Relaxed structures: Mg2Ga5

One point defect at a time was put into Mg2Ga5: Ga vacancy (9-fold site); Mg-on-Ga antisite (9-fold site). The perfect cell has 28 atoms. Its lattice was held, and the atoms relaxed.

Mg2Ga5 (I4/mmm), relaxed in PBEsol:
{"group": "I4/mmm", "cell": {"a": 8.527, "c": 7.103}, "sites": [["Ga", "4e", 0, 0, 0.2124], ["Ga", "16n", 0, 0.2982, 0.3184], ["Mg", "8h", 0.1998, 0.1998, 0]]}

A neutral Ga vacancy (9-fold site) in Mg2Ga5 (I4/mmm), 28-atom cell, relaxed in PBEsol:
{"group": "P4mm", "cell": {"a": 8.527, "c": 7.103}, "sites": [["Ga", "1a", 0, 0, 0.8029], ["Ga", "1b", 0.5, 0.5, 0.185], ["Ga", "1b", 0.5, 0.5, 0.7621], ["Ga", "4e", 0, 0.2343, 0.3232], ["Ga", "4e", 0, 0.2902, 0.6757], ["Ga", "4f", 0.1614, 0.5, 0.1942], ["Ga", "4f", 0.1903, 0.5, 0.8216], ["Mg", "4d", 0.2, 0.2, 0.0025], ["Mg", "4d", 0.3115, 0.3115, 0.4922]]}

A neutral Mg-on-Ga antisite (9-fold site) in Mg2Ga5 (I4/mmm), 28-atom cell, relaxed in PBEsol:
{"group": "P4mm", "cell": {"a": 8.527, "c": 7.103}, "sites": [["Ga", "1a", 0, 0, 0.7786], ["Ga", "1b", 0.5, 0.5, 0.3034], ["Ga", "1b", 0.5, 0.5, 0.6922], ["Ga", "4e", 0, 0.302, 0.6795], ["Ga", "4e", 0, 0.3293, 0.3062], ["Ga", "4f", 0.2088, 0.5, 0.8087], ["Ga", "4f", 0.2216, 0.5, 0.1637], ["Mg", "1a", 0, 0, 0.3779], ["Mg", "4d", 0.188, 0.188, 0.0121], ["Mg", "4d", 0.2935, 0.2935, 0.4918]]}

A neutral Mg-on-Ga antisite (9-fold site) in Mg2Ga5 (I4/mmm), 28-atom cell, relaxed in r2SCAN:
{"group": "P4mm", "cell": {"a": 8.555, "c": 7.09}, "sites": [["Ga", "1a", 0, 0, 0.779], ["Ga", "1b", 0.5, 0.5, 0.3027], ["Ga", "1b", 0.5, 0.5, 0.69], ["Ga", "4e", 0, 0.3031, 0.68], ["Ga", "4e", 0, 0.3291, 0.3064], ["Ga", "4f", 0.209, 0.5, 0.8086], ["Ga", "4f", 0.2202, 0.5, 0.164], ["Mg", "1a", 0, 0, 0.3752], ["Mg", "4d", 0.1879, 0.1879, 0.0123], ["Mg", "4d", 0.2936, 0.2936, 0.4919]]}
